Relaxed structures: ScSeS

Films of ScSeS were cut with (010), (100) or (110) faces. Each has the bulk's composition, and bare surfaces. Indices refer to the conventional cell of the ordered crystal (P-1). The in-plane lattice was held at the bulk's, and all atoms relaxed.

ScSeS (P-1), relaxed in HSE06:
{"group": "P-1", "cell": {"a": 3.89, "b": 5.162, "c": 6.971, "alpha": 70.2, "beta": 77.49, "gamma": 87.81}, "sites": [["S", "2i", 0.2038, 0.7188, 0.0768], ["Sc", "2i", 0.2082, 0.1745, 0.178], ["Se", "2i", 0.3904, 0.7757, 0.5268]]}

The (010) surface of ScSeS (P-1), 9.6 Å film, relaxed in HSE06:
12
Lattice="3.8891 0.0221 0 -1.548 6.7932 0 0 0 20.4812" pbc="T T F"
S 2.597 1.516 6.479
Se 1.575 4.781 6.544
Sc 0.659 0.218 7.301
Sc 2.572 3.119 8.495
Se 0.674 5.229 8.697
S 0.642 1.662 9.316
S 2.667 3.608 11.165
Se 2.635 0.041 11.784
Sc 0.736 2.151 11.986
Sc 2.65 5.053 13.18
Se 1.733 0.49 13.937
S 0.711 3.755 14.002

The (010) surface of ScSeS (P-1), 9.6 Å film, relaxed in PBEsol:
12
Lattice="3.8192 0 0 -1.5582 6.7117 0 0 0 20.4812" pbc="T T F"
S 2.561 1.542 6.49
Se 1.367 4.729 6.641
Sc 0.66 0.225 7.318
Sc 2.523 3.122 8.516
Se 0.596 5.231 8.847
S 0.625 1.656 9.322
S 2.595 3.526 11.159
Se 1.065 6.663 11.634
Sc 0.697 2.06 11.965
Sc 2.56 4.957 13.163
Se 1.852 0.453 13.84
S 0.659 3.64 13.991

The (010) surface of ScSeS (P-1), 9.6 Å film, relaxed in r2SCAN:
12
Lattice="3.893 0.0168 0 -1.5587 6.8029 0 0 0 20.4812" pbc="T T F"
S 2.602 1.523 6.468
Se 1.544 4.785 6.549
Sc 0.663 0.22 7.291
Sc 2.569 3.129 8.493
Se 0.661 5.247 8.713
S 0.639 1.666 9.309
S 2.666 3.606 11.172
Se 2.644 0.026 11.768
Sc 0.735 2.143 11.988
Sc 2.642 5.052 13.19
Se 1.76 0.487 13.932
S 0.702 3.749 14.014

The (100) surface of ScSeS (P-1), 11.2 Å film, relaxed in HSE06:
18
Lattice="6.9672 -0.0059 0 -1.7513 4.8543 0 0 0 22.6469" pbc="T T F"
S 0.273 1.398 6.325
Sc 0.085 4.142 6.726
Se 3.579 1.167 7.235
Se 2.497 3.791 7.913
Sc 6.143 0.987 8.522
S -1.126 3.615 8.721
S 1.075 1.551 10.2
Sc 0.893 4.215 10.245
Se 4.513 1.291 10.868
Se 3.322 4.019 11.779
Sc -0.025 1.101 12.402
S -0.206 3.765 12.447
S 1.994 1.701 13.926
Sc 1.692 4.323 14.125
Se 5.338 1.519 14.734
Se 4.256 4.143 15.412
Sc 0.783 1.174 15.921
S 0.595 3.918 16.322

The (100) surface of ScSeS (P-1), 11.2 Å film, relaxed in PBEsol:
18
Lattice="6.8902 0.0035 0 -1.7254 4.7821 0 0 0 22.6469" pbc="T T F"
S 0.28 1.44 6.416
Sc 0.095 4.123 6.811
Se 3.525 1.329 7.339
Se 2.495 3.686 7.951
Sc 6.024 0.994 8.573
S -1.122 3.588 8.78
S 1.072 1.546 10.207
Sc 0.904 4.181 10.282
Se 4.425 1.377 10.975
Se 3.331 3.867 11.672
Sc -0.039 1.059 12.365
S -0.206 3.694 12.44
S 1.988 1.653 13.867
Sc 1.732 4.25 14.074
Se 5.261 1.558 14.696
Se 4.231 3.915 15.308
Sc 0.771 1.118 15.836
S 0.586 3.8 16.23

The (100) surface of ScSeS (P-1), 11.2 Å film, relaxed in r2SCAN:
18
Lattice="6.9792 0.0003 0 -1.7499 4.8659 0 0 0 22.6469" pbc="T T F"
S 0.279 1.418 6.322
Sc 0.094 4.178 6.723
Se 3.593 1.224 7.233
Se 2.513 3.809 7.899
Sc 6.144 1.005 8.511
S -1.12 3.638 8.715
S 1.08 1.56 10.197
Sc 0.901 4.229 10.257
Se 4.512 1.314 10.892
Se 3.342 4.018 11.755
Sc -0.027 1.102 12.39
S -0.205 3.771 12.449
S 1.994 1.694 13.932
Sc 1.71 4.326 14.136
Se 5.341 1.522 14.748
Se 4.261 4.107 15.414
Sc 0.78 1.153 15.924
S 0.595 3.913 16.325

The (110) surface of ScSeS (P-1), 11.5 Å film, relaxed in HSE06:
24
Lattice="6.9672 -0.0216 0 -0.8933 6.2796 0 0 0 24.047" pbc="T T F"
S -0.242 1.711 6.33
Se 3.894 4.252 6.279
Sc 5.221 0.255 7.502
Sc 6.181 3.425 7.849
Se 2.219 4.952 7.834
S 4.437 2.065 9.041
Se 1.012 2.029 9.337
S 5.509 5.369 9.403
Sc 3.453 4.1 10.253
Sc 5.986 1.301 10.944
Se 1.14 3.22 11.407
S 3.113 6.131 11.767
S 4.678 3.094 12.28
Se -0.316 6.026 12.64
Sc 2.698 1.644 13.103
Sc 4.338 5.125 13.794
S 2.282 3.856 14.644
Se 0.705 0.938 14.71
S 4.247 0.88 15.007
Se 5.572 4.273 16.213
Sc 1.61 5.8 16.198
Sc 3.463 2.691 16.545
S 1.959 1.256 17.717
Se 3.897 4.973 17.768

The (110) surface of ScSeS (P-1), 11.5 Å film, relaxed in PBEsol:
24
Lattice="6.8902 0.0027 0 -0.8617 6.1799 0 0 0 24.047" pbc="T T F"
Se 3.931 4.179 6.331
S -0.04 1.638 6.458
Sc 5.25 0.257 7.573
Sc 6.214 3.419 7.897
Se 2.23 4.916 7.858
S 4.441 2.054 9.045
Se 1.093 2.01 9.364
S 5.516 5.29 9.475
Sc 3.408 4.018 10.276
Sc 5.961 1.323 10.959
Se 1.103 3.215 11.47
S 3.101 6.058 11.751
S 4.636 3.052 12.296
Se -0.256 5.892 12.577
Sc 2.637 1.607 13.088
Sc 4.329 5.092 13.771
S 2.221 3.82 14.572
Se 0.615 0.917 14.683
S 4.158 0.876 15.002
Se 5.507 4.194 16.189
Sc 1.523 5.691 16.15
Sc 3.348 2.673 16.474
S 1.749 1.289 17.589
Se 3.806 4.931 17.716

The (110) surface of ScSeS (P-1), 11.5 Å film, relaxed in r2SCAN:
24
Lattice="6.9792 -0.0119 0 -0.886 6.2873 0 0 0 24.047" pbc="T T F"
S -0.224 1.699 6.322
Se 3.9 4.261 6.278
Sc 5.239 0.256 7.502
Sc 6.222 3.437 7.842
Se 2.216 4.98 7.835
S 4.464 2.08 9.032
Se 1.034 2.021 9.333
S 5.536 5.38 9.401
Sc 3.468 4.108 10.254
Sc 6.007 1.314 10.943
Se 1.148 3.232 11.405
S 3.122 6.147 11.759
S 4.695 3.102 12.288
Se -0.309 6.029 12.642
Sc 2.697 1.648 13.104
Sc 4.349 5.141 13.793
S 2.281 3.869 14.646
Se 0.69 0.952 14.714
S 4.24 0.882 15.015
Se 5.602 4.269 16.212
Sc 1.595 5.812 16.205
Sc 3.465 2.706 16.545
S 1.948 1.275 17.725
Se 3.917 4.988 17.769
